Orthorhombic YSc3AlInN6 from first principles

This crystal was built from YSc3In2N6 (Pmm2; itself made from ScN by substitution) by replacing 50% of the In by Al in an ordered pattern.

PBEsol: plane-wave DFT (VASP), gave the structure
PET-OMat-S: machine-learned potential, relaxed for itself
SCAN: meta-GGA DFT (VASP), at the PBEsol geometry

Computing times, on virtual CPUs of a shared server
Method | k-points | One run
PBEsol (VASP) | 8×6×3 | 4.5 min on 2 CPUs
SCAN (VASP) | 8×6×3 | 7.7 min on 2 CPUs
PET-OMat-S | n/a | under 1 s on 1 CPU
One run is the wall time to compute the 12-atom cell from scratch, at fixed geometry with those k-points, plus any analysis of its bands, orbitals and charges, which differs between methods.

A machine-learned potential finds that this structure, once disturbed, distorts and gains at least 5 meV per atom.

The crystal is orthorhombic, Pmm2 (No. 25), with a = 3.194 Å, b = 4.576 Å, c = 9.526 Å. Its sites are N 1b (0, 1/2, 0.677), 1c (1/2, 0, 0.510), 1b (0, 1/2, 0.336), 1c (1/2, 0, 0.168), 1b (0, 1/2, 0.990), 1c (1/2, 0, 0.821); Sc 1a (0, 0, 0.666), 1d (1/2, 1/2, 0.506), 1d (1/2, 1/2, 0.168); Y 1a (0, 0, 0.993); Al 1d (1/2, 1/2, 0.827); In 1a (0, 0, 0.336).

Property | Method and value
Band gap (eV) | PBEsol gives 0.74, SCAN gives 1.22
Formation energy (eV/atom) | PBEsol gives −1.420, PET-OMat-S gives −1.311
Volume per atom (Å³) | PBEsol gives 11.60, PET-OMat-S gives 11.93
Harmonic-mean electron mass (m_e) | PBEsol gives 0.353
Harmonic-mean hole mass (m_e) | PBEsol gives 0.44

In PBEsol the gap is direct; the valence edge is mainly N p; the conduction edge is mainly Sc d.

At 0 K, PET-OMat-S finds it unstable, with imaginary vibration at the zone centre (down to 221i cm⁻¹).